Relaxed structures: CdHgO2

In CdHgO2, a fraction x of the Hg atoms was replaced by Zn. Every composition used one cell of 12 atoms with 3 of these sites, and the atoms and the lattice relaxed.

CdHgO2 (C2/m), relaxed in r2SCAN (VASP):
{"group": "C2/m", "cell": {"a": 6.065, "b": 3.501, "c": 6.583, "beta": 107.75}, "sites": [["Cd", "2d", 0, 0.5, 0.5], ["Hg", "2a", 0, 0, 0], ["O", "4i", 0.1065, 0, 0.3179]]}

CdHgO2 (C2/m), relaxed in PBEsol (VASP):
{"group": "C2/m", "cell": {"a": 6.048, "b": 3.491, "c": 6.548, "beta": 107.86}, "sites": [["Cd", "2d", 0, 0.5, 0.5], ["Hg", "2a", 0, 0, 0], ["O", "4i", 0.1067, 0, 0.3191]]}

Cd3ZnHg2O6 (C2/m), relaxed in PBEsol (VASP):
{"group": "C2/m", "cell": {"a": 5.862, "b": 10.318, "c": 5.676, "beta": 95.78}, "sites": [["Cd", "2d", 0, 0.5, 0.5], ["Cd", "4h", 0, 0.1635, 0.5], ["Hg", "4g", 0, 0.3356, 0], ["O", "4i", 0.1617, 0, 0.7413], ["O", "8j", 0.1804, 0.3355, 0.7112], ["Zn", "2a", 0, 0, 0]]}

Cd3Zn2HgO6 (C2/m), unstable to distortion according to a learned potential, relaxed in PBEsol (VASP):
{"group": "C2/m", "cell": {"a": 5.657, "b": 9.745, "c": 5.639, "beta": 110.27}, "sites": [["Cd", "2d", 0, 0.5, 0.5], ["Cd", "4h", 0, 0.1632, 0.5], ["Hg", "2a", 0, 0, 0], ["O", "4i", 0.2171, 0.5, 0.2396], ["O", "8j", 0.2449, 0.3197, 0.7713], ["Zn", "4g", 0, 0.3312, 0]]}

Cd3Zn2HgO6 (C2/m), unstable to distortion according to a learned potential, relaxed in PBEsol+D3 (SIESTA):
{"group": "C2/m", "cell": {"a": 5.616, "b": 9.706, "c": 5.59, "beta": 110.03}, "sites": [["Cd", "2d", 0, 0.5, 0.5], ["Cd", "4h", 0, 0.1633, 0.5], ["Hg", "2a", 0, 0, 0], ["O", "4i", 0.2185, 0.5, 0.2376], ["O", "8j", 0.2437, 0.3201, 0.7709], ["Zn", "4g", 0, 0.3313, 0]]}

CdZnO2 (C2/m), relaxed in r2SCAN (VASP):
{"group": "C2/m", "cell": {"a": 5.487, "b": 3.168, "c": 5.565, "beta": 109.2}, "sites": [["Cd", "2d", 0, 0.5, 0.5], ["O", "4i", 0.2405, 0.5, 0.2217], ["Zn", "2a", 0, 0, 0]]}

CdZnO2 (C2/m), relaxed in PBEsol (VASP):
{"group": "C2/m", "cell": {"a": 5.472, "b": 3.161, "c": 5.552, "beta": 109.16}, "sites": [["Cd", "2d", 0, 0.5, 0.5], ["O", "4i", 0.2405, 0.5, 0.221], ["Zn", "2a", 0, 0, 0]]}

CdZnO2 (C2/m), relaxed in PBEsol+D3 (SIESTA):
{"group": "C2/m", "cell": {"a": 5.439, "b": 3.141, "c": 5.512, "beta": 109.19}, "sites": [["Cd", "2d", 0, 0.5, 0.5], ["O", "4i", 0.2405, 0.5, 0.2209], ["Zn", "2a", 0, 0, 0]]}
